Monoclinic AuCu3Ge4 from first principles

AuCu3Ge4 was modelled from AuCu3Sn4 (P2/m; itself made from SnCu by substitution) by replacing Sn by Ge.

Method
GPAW relaxed the cell in PBEsol, with GPAW's PBE PAW data sets, plane waves to 550 eV, Gaussian smearing of 0.1 eV. A copy was also relaxed with the machine-learned potential PET-OMAD-S and PW91 (VASP).

Computing times, on virtual CPUs of a shared server
Method | k-points | One run
PBEsol (GPAW) | 7×8×5 | 3.5 min on 2 CPUs
PW91 (VASP) | 7×8×5 | not given
PET-OMAD-S | n/a | under 1 s on 1 CPU
One run is the wall time to compute the 8-atom cell from scratch, at fixed geometry with those k-points, plus any analysis of its bands, orbitals and charges, which differs between methods.

The density of states is a broadened average over interpolated bands, and can be 20% or more from the value at the Fermi level itself.

Structure
{"space_group": "P2/m (No. 10)", "abc_angstrom": [5.045, 3.917, 6.572], "angles": [90, 90.27, 90], "sites": [["Cu", "1a", 0, 0, 0], ["Cu", "1d", 0.5, 0, 0], ["Cu", "1h", 0.5, 0.5, 0.5], ["Ge", "2n", 0.7479, 0.5, 0.1461], ["Ge", "2m", 0.2798, 0, 0.3307], ["Au", "1f", 0, 0.5, 0.5]]}

Properties
Property | Method and value
Formation energy (eV/atom) | PBEsol gives 0.027, PET-OMAD-S gives 0.035, PW91 gives 0.058
Volume per atom (Å³) | PBEsol gives 16.23, PET-OMAD-S gives 16.04, PW91 gives 17.12
Bulk modulus (GPa) | PET-OMAD-S gives 106
Density of states at E_F (states/eV per atom) | PBEsol gives 0.33, PW91 gives 0.35

It has no band gap in PBEsol.

Stability
At 0 K, PET-OMAD-S finds no imaginary vibration in a supercell of 64 atoms. In PBEsol it is unstable against its elements.